Relaxed structures from a DFT study of Zr on Zn's site in ZnSe (F-43m)

They can include metastable forms and reference structures, such as a clean host or a free molecule. Learned potentials proposed many of the starting structures, and made any amorphous part.

A periodic cell (Se27Zn26Zr, charge +2), relaxed in r2SCAN:
54
Lattice="-8.4998 0 8.4998 0 8.4998 8.4998 -8.4998 8.4998 0" pbc="T T T"
Zn -2.894 2.902 0.077
Zn -5.591 5.605 0.061
Zn -5.664 2.85 2.84
Zn -2.843 5.671 2.843
Zn -2.909 0.09 2.908
Zn -0.076 2.905 2.894
Zn -8.436 5.598 2.91
Zn -5.611 8.455 2.888
Se -4.247 4.249 4.25
Se -7.084 7.09 4.263
Se -9.909 9.917 4.271
Zn -5.589 0.091 5.588
Zn -8.43 2.895 5.615
Zn -0.065 5.605 5.59
Zn -2.888 8.452 5.612
Zn -2.836 2.85 5.662
Zn -11.315 5.689 5.684
Zn -5.657 5.668 5.654
Zn -8.498 8.505 5.689
Zn -5.685 11.323 5.684
Se -7.086 4.273 7.084
Se -9.912 7.087 7.087
Se -4.265 7.09 7.083
Se -12.727 9.916 7.088
Se -7.086 9.914 7.087
Se -9.909 12.74 7.088
Zn -5.605 2.905 8.419
Zn -2.909 5.604 8.432
Zn -8.5 5.696 8.499
Zn -11.31 8.504 8.5
Zn -5.69 8.505 8.498
Zn -8.5 11.317 8.499
Zr -8.485 16.899 8.514
Se -9.915 4.272 9.916
Se -12.736 7.09 9.916
Se -7.086 7.087 9.913
Se -9.912 9.913 9.913
Se -4.272 9.917 9.912
Se -15.559 9.969 9.935
Se -12.756 12.74 9.933
Se -7.086 12.739 9.91
Se -10.017 15.509 10.009
Zn -5.685 5.69 11.314
Zn -8.5 8.504 11.31
Zn -11.316 11.322 11.313
Se -9.915 7.091 12.737
Se -7.09 9.916 12.73
Se -15.565 12.741 12.744
Se -12.748 15.567 12.75
Se -12.748 9.94 12.752
Se -9.935 12.736 12.761
Se -15.486 15.512 15.485
Se -9.925 9.944 15.584
Se -12.741 12.738 15.565

A periodic cell (Se27Zn26Zr, atomic moments summing to 1.3 μB), relaxed in r2SCAN:
54
Lattice="-8.4998 0 8.4998 0 8.4998 8.4998 -8.4998 8.4998 0" pbc="T T T"
Zn -2.862 2.869 0.008
Zn -5.637 5.638 0.006
Zn -5.664 2.832 2.835
Zn -8.493 5.636 2.864
Zn -11.354 8.498 2.856
Zn -5.635 8.501 2.865
Se -7.081 7.08 4.249
Se -9.917 9.913 4.246
Se -4.248 4.247 4.251
Zn -8.492 2.87 5.638
Zn -0.005 5.64 5.638
Zn -14.143 8.498 5.645
Zn -2.865 8.501 5.635
Zn -2.834 2.833 5.665
Zn -11.333 5.677 5.667
Zn -5.665 5.675 5.666
Zn -8.501 8.507 5.662
Zn -5.672 11.339 5.67
Se -7.08 4.252 7.082
Se -9.916 7.082 7.083
Se -4.247 7.08 7.083
Se -12.753 9.914 7.082
Se -7.082 9.912 7.084
Se -9.917 12.745 7.082
Zn -5.639 2.869 8.493
Zn -2.861 5.64 8.495
Zn -8.5 5.673 8.499
Zn -11.337 8.507 8.498
Zn -5.662 8.507 8.501
Zn -8.5 11.34 8.499
Zr -8.499 16.989 8.502
Se -9.918 4.252 9.92
Se -12.751 7.08 9.919
Se -7.082 7.082 9.917
Se -9.915 9.912 9.917
Se -4.244 9.912 9.92
Se -12.75 12.747 9.924
Se -7.079 12.742 9.921
Se -15.483 10.019 10.016
Se -10.009 15.475 10.013
Zn -11.334 5.675 11.334
Zn -5.668 5.677 11.331
Zn -8.499 8.507 11.336
Zn -11.33 11.339 11.327
Zn -8.506 2.869 11.361
Se -15.574 12.748 12.75
Se -9.917 7.081 12.753
Se -12.749 9.934 12.75
Se -7.08 9.912 12.756
Se -9.926 12.746 12.752
Se -12.749 15.58 12.751
Se -10.015 10.02 15.484
Se -15.487 15.476 15.491
Se -12.748 12.746 15.575

A periodic cell (Se27Zn26Zr, charge +1, atomic moments summing to 0.7 μB), relaxed in r2SCAN:
54
Lattice="-8.4998 0 8.4998 0 8.4998 8.4998 -8.4998 8.4998 0" pbc="T T T"
Zn -2.873 2.883 0.043
Zn -5.584 5.606 0.043
Zn -5.67 2.848 2.842
Zn -2.829 5.671 2.844
Zn -2.89 0.049 2.886
Zn -0.037 2.884 2.876
Zn -8.472 5.626 2.88
Zn -5.617 8.481 2.879
Se -4.25 4.252 4.25
Se -7.088 7.088 4.248
Se -9.912 9.916 4.255
Zn -5.612 0.048 5.614
Zn -8.465 2.881 5.626
Zn -0.031 5.626 5.619
Zn -2.878 8.478 5.625
Zn -2.832 2.848 5.659
Zn -11.321 5.683 5.673
Zn -5.673 5.67 5.654
Zn -8.501 8.509 5.676
Zn -5.674 11.331 5.679
Se -7.09 4.26 7.081
Se -9.914 7.087 7.084
Se -4.27 7.085 7.074
Se -12.735 9.92 7.08
Se -7.085 9.916 7.085
Se -9.913 12.746 7.084
Zn -5.625 2.888 8.456
Zn -2.913 5.61 8.453
Zn -8.5 5.689 8.499
Zn -11.323 8.511 8.497
Zn -5.679 8.51 8.501
Zn -8.5 11.333 8.499
Zr -8.489 16.929 8.507
Se -9.909 4.26 9.92
Se -12.73 7.085 9.926
Se -7.084 7.086 9.917
Se -9.913 9.916 9.914
Se -4.265 9.921 9.921
Se -12.761 12.739 9.932
Se -7.084 12.747 9.916
Se -15.494 9.999 9.975
Se -10.063 15.474 10.002
Zn -5.678 5.683 11.324
Zn -8.5 8.509 11.322
Zn -11.326 11.331 11.319
Se -7.087 9.915 12.747
Se -9.909 7.088 12.751
Se -12.746 9.936 12.753
Se -15.568 12.743 12.75
Se -9.931 12.741 12.751
Se -12.749 15.57 12.751
Se -9.995 9.988 15.536
Se -15.437 15.47 15.497
Se -12.731 12.736 15.567

A periodic cell (Se64Zn63Zr, charge +2), relaxed in r2SCAN:
128
Lattice="-11.333 0 11.333 0 11.333 11.333 -11.333 11.333 0" pbc="T T T"
Zn -5.666 5.667 0.02
Zn -2.917 2.919 0.075
Zn -8.414 8.416 0.067
Zn -8.486 5.658 2.848
Zn -2.85 5.686 2.849
Zn -5.654 8.489 2.848
Zn -2.924 0.078 2.924
Zn -5.682 2.853 2.85
Zn -0.073 2.92 2.918
Zn -11.267 8.415 2.92
Zn -8.421 11.272 2.913
Se -4.252 4.254 4.252
Se -7.082 7.083 4.251
Se -9.916 9.917 4.267
Se -12.749 12.75 4.271
Zn -5.667 0.02 5.667
Zn -8.484 2.853 5.652
Zn -2.85 2.853 5.681
Zn -11.314 5.666 5.668
Zn -5.667 5.672 5.666
Zn -0.019 5.668 5.666
Zn -14.163 8.504 5.686
Zn -8.486 8.488 5.68
Zn -2.848 8.488 5.653
Zn -11.332 11.334 5.699
Zn -5.667 11.314 5.667
Zn -8.503 14.164 5.683
Se -7.081 4.254 7.081
Se -9.915 7.085 7.084
Se -4.252 7.083 7.082
Se -12.751 9.916 7.089
Se -7.086 9.914 7.085
Se -15.583 12.753 7.083
Se -9.916 12.751 7.089
Se -12.753 15.583 7.085
Zn -8.409 0.079 8.409
Zn -11.262 2.917 8.418
Zn -0.068 8.415 8.413
Zn -2.913 11.27 8.421
Zn -5.652 2.853 8.483
Zn -14.163 5.683 8.504
Zn -8.485 5.686 8.484
Zn -2.848 5.658 8.485
Zn -16.981 8.504 8.503
Zn -11.328 8.505 8.502
Zn -5.681 8.488 8.485
Zn -14.165 11.343 8.502
Zn -8.504 11.331 8.502
Zn -11.34 14.167 8.502
Zn -5.683 14.163 8.503
Zn -8.503 16.983 8.503
Se -9.916 4.27 9.916
Se -12.751 7.089 9.916
Se -7.084 7.084 9.915
Se -15.578 9.917 9.915
Se -9.916 9.916 9.916
Se -4.268 9.917 9.916
Se -18.394 12.75 9.917
Se -12.75 12.751 9.916
Se -7.089 12.751 9.916
Se -15.582 15.583 9.913
Se -9.916 15.578 9.916
Se -12.748 18.398 9.917
Zn -8.415 2.92 11.258
Zn -11.334 5.701 11.333
Zn -5.668 5.667 11.313
Zn -2.921 8.415 11.264
Zn -14.165 8.506 11.338
Zn -8.502 8.505 11.327
Zn -16.968 11.335 11.334
Zn -11.334 11.336 11.333
Zn -5.7 11.335 11.332
Zn -14.164 14.167 11.326
Zn -8.503 14.167 11.339
Zn -11.334 16.97 11.333
Zr -11.329 22.633 11.337
Se -12.75 9.916 12.75
Se -9.917 18.399 12.749
Se -12.75 4.27 12.751
Se -15.583 7.085 12.752
Se -9.916 7.089 12.751
Se -18.399 9.918 12.75
Se -7.089 9.916 12.751
Se -4.272 12.75 12.75
Se -21.204 12.805 12.793
Se -15.578 12.751 12.75
Se -9.916 12.751 12.75
Se -18.404 15.593 12.759
Se -12.75 15.578 12.75
Se -7.085 15.583 12.753
Se -15.596 18.401 12.761
Se -12.824 21.186 12.82
Zn -8.504 5.685 14.162
Zn -11.339 8.505 14.164
Zn -5.686 8.504 14.163
Zn -14.164 11.331 14.163
Zn -8.502 11.343 14.164
Zn -16.984 14.163 14.163
Zn -11.327 14.167 14.164
Zn -14.164 16.982 14.164
Se -12.752 7.085 15.583
Se -15.582 9.914 15.581
Se -9.915 9.916 15.578
Se -18.404 12.757 15.595
Se -12.751 12.751 15.577
Se -7.083 12.752 15.584
Se -21.239 15.593 15.595
Se -15.584 15.581 15.585
Se -9.913 15.583 15.582
Se -18.415 18.413 15.584
Se -12.761 18.401 15.597
Se -15.596 21.236 15.597
Zn -8.503 8.504 16.981
Zn -11.335 11.335 16.967
Zn -14.164 14.163 16.984
Zn -17 17 17
Se -12.75 9.917 18.399
Se -15.595 12.757 18.405
Se -9.918 12.751 18.396
Se -18.415 15.581 18.416
Se -12.759 15.592 18.406
Se -21.238 18.402 18.404
Se -15.584 18.412 18.416
Se -18.403 21.237 18.404
Se -12.791 12.798 21.211
Se -15.595 15.592 21.241
Se -18.403 18.402 21.239
Se -21.176 21.186 21.176

A periodic cell (Se64Zn63Zr, atomic moments summing to 1.3 μB), relaxed in r2SCAN:
128
Lattice="-11.333 0 11.333 0 11.333 11.333 -11.333 11.333 0" pbc="T T T"
Zn -5.666 5.666 0.009
Zn -8.456 8.455 -0.001
Zr -11.333 11.33 0.001
Zn -5.666 2.834 2.835
Zn -8.497 5.664 2.836
Zn -2.835 5.67 2.835
Zn -5.665 8.5 2.835
Zn -11.334 8.454 2.878
Zn -8.456 11.334 2.878
Se -12.752 12.75 4.25
Se -4.25 4.249 4.251
Se -7.082 7.081 4.251
Se -9.914 9.912 4.252
Zn -5.666 0.007 5.667
Zn -8.498 2.834 5.667
Zn -2.835 2.834 5.667
Zn -11.324 5.666 5.667
Zn -5.666 5.667 5.667
Zn -0.008 5.667 5.666
Zn -14.168 8.499 5.672
Zn -8.498 8.5 5.668
Zn -2.835 8.5 5.665
Zn -11.334 11.335 5.665
Zn -5.667 11.327 5.667
Zn -8.499 14.17 5.672
Se -7.082 4.249 7.083
Se -9.914 7.082 7.083
Se -4.25 7.081 7.083
Se -12.749 9.916 7.083
Se -7.083 9.913 7.084
Se -9.918 12.748 7.083
Se -15.584 12.751 7.082
Se -12.752 15.58 7.083
Zn -5.666 2.835 8.498
Zn -11.333 2.878 8.457
Zn -14.168 5.674 8.498
Zn -8.498 5.67 8.498
Zn -2.835 5.665 8.498
Zn -16.994 8.499 8.498
Zn -11.333 8.501 8.498
Zn -5.668 8.5 8.498
Zn 0.001 8.456 8.456
Zn -14.168 11.335 8.498
Zn -8.499 11.335 8.499
Zn -2.877 11.334 8.456
Zn -11.334 14.169 8.498
Zn -5.673 14.17 8.499
Zn -8.499 16.995 8.499
Se -9.914 4.251 9.915
Se -12.749 7.083 9.918
Se -7.082 7.082 9.914
Se -15.583 9.916 9.917
Se -9.916 9.915 9.916
Se -4.251 9.912 9.916
Se -12.75 12.748 9.916
Se -7.083 12.747 9.918
Se -18.416 12.75 9.914
Se -15.583 15.581 9.914
Se -9.917 15.581 9.918
Se -12.752 18.412 9.914
Zn -14.209 2.878 11.333
Zn -8.457 2.878 11.335
Zn -11.333 5.668 11.333
Zn -5.667 5.667 11.325
Zn -14.168 8.501 11.333
Zn -8.498 8.501 11.333
Zn -17.002 11.335 11.332
Zn -11.333 11.335 11.333
Zn -5.664 11.335 11.334
Zn -14.168 14.169 11.332
Zn -8.498 14.168 11.334
Zn -11.333 17.001 11.333
Zn -14.21 19.789 11.335
Se -9.916 7.083 12.75
Se -15.583 12.748 12.749
Se -12.749 15.581 12.749
Se -12.752 4.251 12.753
Se -15.583 7.082 12.753
Se -18.414 9.913 12.752
Se -12.75 9.915 12.751
Se -7.082 9.916 12.75
Se -9.915 12.748 12.751
Se -4.249 12.75 12.753
Se -18.393 15.605 12.76
Se -7.082 15.58 12.753
Se -15.607 18.39 12.76
Se -9.913 18.411 12.753
Se -21.143 12.856 12.857
Se -12.852 21.141 12.854
Zn -11.332 2.878 14.209
Zn -8.498 5.674 14.168
Zn -11.333 8.501 14.168
Zn -5.672 8.499 14.168
Zn -14.168 11.335 14.167
Zn -8.498 11.335 14.168
Zn -16.994 14.17 14.167
Zn -11.332 14.168 14.168
Zn -14.168 16.995 14.167
Zn -14.208 22.661 14.208
Se -12.752 7.082 15.584
Se -15.583 9.913 15.583
Se -9.916 9.916 15.584
Se -12.748 12.747 15.583
Se -18.393 12.761 15.606
Se -7.082 12.751 15.585
Se -21.239 15.605 15.606
Se -15.584 15.583 15.584
Se -9.913 15.58 15.584
Se -18.415 18.414 15.585
Se -12.76 18.39 15.608
Se -15.606 21.238 15.607
Zn -8.498 8.499 16.994
Zn -11.332 11.335 17.002
Zn -14.167 14.17 16.994
Zn -17 17.001 17
Se -12.751 9.912 18.415
Se -9.913 12.75 18.417
Se -15.605 12.761 18.394
Se -18.415 15.583 18.415
Se -12.76 15.605 18.394
Se -21.239 18.39 18.392
Se -15.584 18.414 18.416
Se -18.392 21.239 18.393
Zn -19.791 22.662 19.792
Se -12.857 12.856 21.143
Se -21.145 21.141 21.147
Se -15.605 15.605 21.239
Se -18.392 18.39 21.24

A periodic cell (Se64Zn63Zr, charge +1, atomic moments summing to 0.7 μB), relaxed in r2SCAN:
128
Lattice="-11.333 0 11.333 0 11.333 11.333 -11.333 11.333 0" pbc="T T T"
Zn -2.899 2.895 0.038
Zn -5.657 5.658 0.017
Zn -8.411 8.419 0.038
Zn -5.684 2.845 2.849
Zn -8.491 5.654 2.847
Zn -2.839 5.678 2.848
Zn -5.646 8.488 2.85
Zn -2.903 0.031 2.894
Zn -0.033 2.885 2.883
Zn -11.304 8.442 2.886
Zn -8.437 11.303 2.888
Se -4.251 4.25 4.251
Se -7.082 7.081 4.251
Se -9.92 9.917 4.252
Se -12.748 12.743 4.253
Zn -5.667 0.01 5.667
Zn -8.494 2.842 5.661
Zn -2.84 2.842 5.671
Zn -11.327 5.662 5.669
Zn -5.667 5.667 5.666
Zn -0.006 5.662 5.665
Zn -14.164 8.502 5.677
Zn -8.496 8.492 5.67
Zn -2.838 8.491 5.663
Zn -11.334 11.333 5.687
Zn -5.665 11.32 5.668
Zn -8.5 14.161 5.676
Se -7.082 4.25 7.082
Se -9.921 7.084 7.08
Se -4.252 7.08 7.082
Se -12.75 9.915 7.087
Se -7.091 9.915 7.08
Se -15.578 12.747 7.08
Se -9.917 12.748 7.087
Se -12.748 15.577 7.081
Zn -8.431 0.031 8.44
Zn -0.029 8.442 8.448
Zn -2.894 11.301 8.447
Zn -5.65 2.845 8.484
Zn -11.3 2.884 8.452
Zn -14.165 5.676 8.505
Zn -8.494 5.679 8.485
Zn -2.842 5.654 8.486
Zn -16.98 8.499 8.502
Zn -11.331 8.504 8.503
Zn -5.687 8.488 8.483
Zn -14.164 11.338 8.502
Zn -8.504 11.331 8.503
Zn -11.336 14.164 8.503
Zn -5.68 14.165 8.504
Zn -8.498 16.984 8.505
Se -9.915 4.262 9.915
Se -12.75 7.085 9.916
Se -7.089 7.081 9.914
Se -15.575 9.914 9.917
Se -9.917 9.915 9.917
Se -4.274 9.909 9.91
Se -12.749 12.747 9.917
Se -7.089 12.748 9.917
Se -18.394 12.751 9.911
Se -15.58 15.58 9.914
Se -9.917 15.576 9.918
Se -12.753 18.401 9.915
Zn -8.432 2.898 11.295
Zn -11.333 5.689 11.333
Zn -5.674 5.66 11.316
Zn -2.922 8.42 11.296
Zn -14.163 8.502 11.337
Zn -8.504 8.502 11.329
Zn -16.976 11.333 11.332
Zn -11.333 11.334 11.333
Zn -5.691 11.333 11.334
Zn -14.164 14.164 11.328
Zn -8.503 14.164 11.337
Zn -11.333 16.98 11.333
Zr -11.33 22.636 11.335
Se -12.749 9.915 12.749
Se -7.09 9.914 12.75
Se -15.576 12.748 12.75
Se -9.917 12.747 12.749
Se -12.749 15.576 12.749
Se -12.75 4.261 12.752
Se -15.576 7.08 12.753
Se -9.916 7.086 12.75
Se -18.392 9.909 12.757
Se -21.145 12.833 12.812
Se -4.272 12.751 12.756
Se -18.398 15.595 12.76
Se -7.086 15.579 12.752
Se -15.614 18.386 12.761
Se -9.913 18.401 12.752
Se -12.876 21.145 12.821
Zn -8.5 5.677 14.161
Zn -11.336 8.504 14.163
Zn -5.686 8.498 14.164
Zn -14.162 11.331 14.163
Zn -8.503 11.337 14.164
Zn -16.985 14.165 14.163
Zn -11.33 14.164 14.163
Zn -14.168 16.985 14.161
Se -12.745 7.083 15.586
Se -15.574 9.915 15.587
Se -9.916 9.915 15.579
Se -12.749 12.748 15.58
Se -7.088 12.747 15.587
Se -18.397 12.757 15.595
Se -21.238 15.586 15.589
Se -15.582 15.579 15.586
Se -9.918 15.577 15.585
Se -18.42 18.41 15.586
Se -12.761 18.398 15.592
Se -15.603 21.233 15.597
Zn -8.502 8.502 16.989
Zn -11.333 11.333 16.979
Zn -14.166 14.161 16.99
Zn -16.999 16.999 17
Se -12.745 9.917 18.415
Se -9.918 12.743 18.413
Se -15.598 12.756 18.407
Se -18.415 15.579 18.414
Se -12.761 15.585 18.412
Se -21.237 18.399 18.408
Se -15.578 18.41 18.414
Se -18.395 21.234 18.403
Se -12.85 12.829 21.192
Se -15.599 15.593 21.241
Se -18.383 18.385 21.239
Se -21.124 21.144 21.18

A periodic cell (Se27Zn26Zr, charge +2), relaxed in HSE06:
54
Lattice="-8.4998 0 8.4998 0 8.4998 8.4998 -8.4998 8.4998 0" pbc="T T T"
Zn -2.894 2.902 0.079
Zn -5.585 5.597 0.063
Zn -5.665 2.854 2.836
Zn -2.843 5.673 2.842
Zn -2.911 0.088 2.91
Zn -0.077 2.907 2.896
Zn -8.438 5.594 2.916
Zn -5.603 8.45 2.896
Se -4.249 4.251 4.251
Se -7.088 7.091 4.261
Se -9.911 9.915 4.269
Zn -5.588 0.089 5.587
Zn -8.426 2.899 5.61
Zn -0.066 5.598 5.584
Zn -2.894 8.446 5.607
Zn -2.835 2.853 5.663
Zn -11.315 5.689 5.684
Zn -5.66 5.672 5.655
Zn -8.5 8.506 5.69
Zn -5.684 11.322 5.684
Se -7.086 4.272 7.085
Se -9.914 7.087 7.085
Se -4.265 7.09 7.087
Se -12.728 9.916 7.087
Se -7.087 9.915 7.087
Se -9.908 12.743 7.09
Zn -5.603 2.907 8.42
Zn -2.916 5.598 8.432
Zn -8.5 5.699 8.499
Zn -11.309 8.507 8.499
Zn -5.691 8.507 8.499
Zn -8.5 11.318 8.499
Zr -8.487 16.918 8.513
Se -9.913 4.273 9.914
Se -12.737 7.091 9.913
Se -7.085 7.087 9.915
Se -9.912 9.915 9.913
Se -4.271 9.916 9.914
Se -15.557 9.96 9.938
Se -12.756 12.739 9.936
Se -7.09 12.744 9.91
Se -10.001 15.515 9.996
Zn -5.684 5.689 11.314
Zn -8.5 8.507 11.308
Zn -11.316 11.321 11.315
Se -9.912 7.092 12.736
Se -7.088 9.916 12.731
Se -15.561 12.739 12.742
Se -12.746 9.937 12.753
Se -9.936 12.735 12.762
Se -12.748 15.563 12.75
Se -15.501 15.517 15.501
Se -9.928 9.94 15.578
Se -12.738 12.736 15.564

A periodic cell (Se27Zn26Zr, charge +1, net moment 1 μB), relaxed in HSE06:
54
Lattice="-8.4998 0 8.4998 0 8.4998 8.4998 -8.4998 8.4998 0" pbc="T T T"
Zn -2.866 2.877 0.043
Zn -5.59 5.61 0.042
Zn -5.673 2.848 2.842
Zn -2.827 5.673 2.847
Zn -2.89 0.049 2.883
Zn -0.034 2.88 2.87
Zn -8.476 5.63 2.875
Zn -5.617 8.479 2.877
Se -7.091 7.091 4.245
Se -4.249 4.252 4.25
Se -9.91 9.915 4.252
Zn -5.613 0.047 5.617
Zn -8.468 2.876 5.633
Zn -0.027 5.629 5.622
Zn -2.878 8.478 5.628
Zn -2.829 2.847 5.658
Zn -11.32 5.683 5.676
Zn -5.674 5.672 5.651
Zn -8.501 8.509 5.676
Zn -5.674 11.329 5.681
Se -7.088 4.262 7.08
Se -9.913 7.088 7.085
Se -4.271 7.084 7.076
Se -12.734 9.922 7.08
Se -7.086 9.916 7.086
Se -9.912 12.749 7.085
Zn -5.632 2.881 8.457
Zn -2.908 5.613 8.455
Zn -8.5 5.687 8.499
Zn -11.322 8.51 8.497
Zn -5.678 8.51 8.501
Zn -8.5 11.332 8.499
Zr -8.489 16.93 8.508
Se -9.911 4.262 9.921
Se -12.729 7.084 9.924
Se -7.085 7.087 9.916
Se -9.912 9.915 9.914
Se -4.267 9.923 9.921
Se -12.762 12.738 9.929
Se -7.087 12.749 9.915
Se -15.504 9.982 9.971
Se -10.05 15.491 9.992
Zn -5.679 5.683 11.322
Zn -8.5 8.509 11.323
Zn -11.324 11.33 11.318
Se -7.088 9.915 12.749
Se -15.567 12.742 12.749
Se -9.907 7.09 12.755
Se -12.746 9.937 12.752
Se -9.93 12.741 12.753
Se -12.749 15.57 12.751
Se -9.986 9.971 15.541
Se -15.45 15.486 15.506
Se -12.731 12.735 15.57

A periodic cell (Se27Zn26Zr, net moment 2 μB), relaxed in HSE06:
54
Lattice="-8.4998 0 8.4998 0 8.4998 8.4998 -8.4998 8.4998 0" pbc="T T T"
Zn -2.862 2.869 0.008
Zn -5.637 5.638 0.006
Zn -5.664 2.832 2.835
Zn -8.493 5.636 2.864
Zn -11.354 8.498 2.856
Zn -5.635 8.501 2.865
Se -7.081 7.08 4.249
Se -9.917 9.913 4.246
Se -4.248 4.247 4.251
Zn -8.492 2.87 5.638
Zn -0.005 5.64 5.638
Zn -14.143 8.498 5.645
Zn -2.865 8.501 5.635
Zn -2.834 2.833 5.665
Zn -11.333 5.677 5.667
Zn -5.665 5.675 5.666
Zn -8.501 8.507 5.662
Zn -5.672 11.339 5.67
Se -7.08 4.252 7.082
Se -9.916 7.082 7.083
Se -4.247 7.08 7.083
Se -12.753 9.914 7.082
Se -7.082 9.912 7.084
Se -9.917 12.745 7.082
Zn -5.639 2.869 8.493
Zn -2.861 5.64 8.495
Zn -8.5 5.673 8.499
Zn -11.337 8.507 8.498
Zn -5.662 8.507 8.501
Zn -8.5 11.34 8.499
Zr -8.499 16.989 8.502
Se -9.918 4.252 9.92
Se -12.751 7.08 9.919
Se -7.082 7.082 9.917
Se -9.915 9.912 9.917
Se -4.244 9.912 9.92
Se -12.75 12.747 9.924
Se -7.079 12.742 9.921
Se -15.483 10.019 10.016
Se -10.009 15.475 10.013
Zn -11.334 5.675 11.334
Zn -5.668 5.677 11.331
Zn -8.499 8.507 11.336
Zn -11.33 11.339 11.327
Zn -8.506 2.869 11.361
Se -15.574 12.748 12.75
Se -9.917 7.081 12.753
Se -12.749 9.934 12.75
Se -7.08 9.912 12.756
Se -9.926 12.746 12.752
Se -12.749 15.58 12.751
Se -10.015 10.02 15.484
Se -15.487 15.476 15.491
Se -12.748 12.746 15.575

A periodic cell (Se27Zn26Zr, charge +2), relaxed in DD-RSH-CAM:
54
Lattice="-8.4998 0 8.4998 0 8.4998 8.4998 -8.4998 8.4998 0" pbc="T T T"
Zn -2.892 2.9 0.076
Zn -5.586 5.598 0.061
Zn -5.666 2.852 2.836
Zn -2.843 5.673 2.842
Zn -2.91 0.086 2.909
Zn -0.074 2.905 2.894
Zn -8.439 5.594 2.916
Zn -5.605 8.453 2.894
Se -4.249 4.251 4.25
Se -7.088 7.093 4.26
Se -9.909 9.915 4.269
Zn -5.589 0.087 5.588
Zn -8.43 2.896 5.613
Zn -0.064 5.599 5.585
Zn -2.892 8.45 5.609
Zn -2.833 2.851 5.664
Zn -11.315 5.688 5.684
Zn -5.659 5.672 5.655
Zn -8.499 8.505 5.69
Zn -5.684 11.321 5.684
Se -7.087 4.273 7.085
Se -9.913 7.087 7.086
Se -4.264 7.092 7.086
Se -12.728 9.916 7.089
Se -7.086 9.915 7.087
Se -9.907 12.744 7.091
Zn -5.605 2.905 8.422
Zn -2.914 5.599 8.434
Zn -8.5 5.698 8.499
Zn -11.309 8.505 8.5
Zn -5.692 8.506 8.499
Zn -8.5 11.316 8.499
Zr -8.487 16.915 8.513
Se -9.913 4.274 9.914
Se -12.738 7.093 9.913
Se -7.085 7.087 9.914
Se -9.912 9.915 9.913
Se -4.271 9.916 9.912
Se -15.561 9.958 9.934
Se -12.757 12.739 9.938
Se -7.091 12.745 9.908
Se -9.999 15.518 9.993
Zn -5.684 5.689 11.314
Zn -8.5 8.506 11.307
Zn -11.316 11.32 11.315
Se -9.912 7.094 12.737
Se -7.09 9.916 12.731
Se -15.56 12.74 12.742
Se -12.748 15.561 12.75
Se -12.746 9.94 12.753
Se -9.938 12.734 12.762
Se -15.503 15.521 15.503
Se -9.924 9.937 15.583
Se -12.738 12.736 15.561

A periodic cell (Se27Zn26Zr, charge +1, net moment 1 μB), relaxed in DD-RSH-CAM:
54
Lattice="-8.4998 0 8.4998 0 8.4998 8.4998 -8.4998 8.4998 0" pbc="T T T"
Zn -2.866 2.877 0.044
Zn -5.588 5.607 0.044
Zn -5.674 2.847 2.842
Zn -2.827 5.674 2.848
Zn -2.889 0.049 2.883
Zn -0.032 2.878 2.868
Zn -8.479 5.63 2.875
Zn -5.62 8.481 2.875
Se -7.093 7.093 4.243
Se -4.25 4.252 4.25
Se -9.909 9.914 4.251
Zn -5.614 0.047 5.617
Zn -8.47 2.873 5.635
Zn -0.024 5.63 5.623
Zn -5.675 5.673 5.65
Zn -2.875 8.48 5.63
Zn -2.828 2.846 5.657
Zn -11.319 5.682 5.676
Zn -8.5 8.508 5.677
Zn -5.674 11.328 5.68
Se -7.089 4.264 7.079
Se -9.913 7.088 7.085
Se -4.27 7.087 7.075
Se -12.734 9.922 7.08
Se -7.087 9.916 7.087
Se -9.911 12.75 7.084
Zn -5.632 2.882 8.455
Zn -2.91 5.611 8.454
Zn -8.5 5.687 8.499
Zn -11.322 8.509 8.497
Zn -5.679 8.509 8.501
Zn -8.5 11.332 8.499
Zr -8.489 16.929 8.507
Se -9.91 4.264 9.921
Se -12.73 7.087 9.924
Se -7.085 7.088 9.915
Se -9.912 9.916 9.913
Se -4.267 9.922 9.92
Se -12.763 12.738 9.931
Se -7.088 12.75 9.915
Se -15.509 9.98 9.961
Se -10.047 15.493 9.985
Zn -5.679 5.683 11.322
Zn -8.5 8.508 11.322
Zn -11.324 11.329 11.318
Se -7.091 9.915 12.749
Se -15.566 12.742 12.748
Se -9.906 7.092 12.756
Se -12.746 9.938 12.752
Se -9.931 12.741 12.753
Se -12.749 15.568 12.751
Se -15.452 15.488 15.513
Se -9.98 9.969 15.551
Se -12.731 12.735 15.568

A periodic cell (Se27Zn26Zr, net moment 2 μB), relaxed in DD-RSH-CAM:
54
Lattice="-8.4998 0 8.4998 0 8.4998 8.4998 -8.4998 8.4998 0" pbc="T T T"
Zn -2.856 2.863 0.008
Zn -5.638 5.64 0.008
Zn -5.664 2.832 2.835
Zn -2.853 0.002 2.854
Zn -0.007 2.864 2.856
Zn -8.492 5.639 2.862
Zn -5.639 8.5 2.861
Se -9.916 9.914 4.247
Se -4.249 4.248 4.251
Se -7.082 7.083 4.25
Zn -5.646 0.002 5.647
Zn -8.492 2.863 5.643
Zn -0.006 5.642 5.64
Zn -2.86 8.5 5.639
Zn -2.834 2.833 5.665
Zn -11.329 5.677 5.671
Zn -5.665 5.673 5.666
Zn -8.501 8.506 5.663
Zn -5.673 11.335 5.673
Se -7.081 4.254 7.082
Se -9.914 7.087 7.086
Se -4.248 7.083 7.083
Se -12.752 9.915 7.083
Se -7.085 9.911 7.087
Se -9.917 12.746 7.082
Zn -5.644 2.863 8.492
Zn -2.859 5.642 8.493
Zn -8.5 5.673 8.499
Zn -11.336 8.507 8.498
Zn -5.663 8.506 8.501
Zn -8.5 11.338 8.499
Zr -8.499 16.991 8.502
Se -9.917 4.254 9.919
Se -12.749 7.083 9.918
Se -7.085 7.087 9.915
Se -9.913 9.911 9.914
Se -4.245 9.914 9.919
Se -12.751 12.747 9.925
Se -7.08 12.744 9.919
Se -15.5 10.001 9.999
Se -9.996 15.491 9.999
Zn -11.333 5.673 11.334
Zn -5.671 5.677 11.328
Zn -8.498 8.506 11.336
Zn -11.327 11.335 11.326
Se -15.573 12.748 12.748
Se -9.916 7.083 12.751
Se -12.749 9.934 12.75
Se -7.081 9.914 12.754
Se -9.927 12.746 12.753
Se -12.749 15.578 12.75
Se -9.998 10.002 15.501
Se -15.501 15.492 15.504
Se -12.746 12.746 15.574
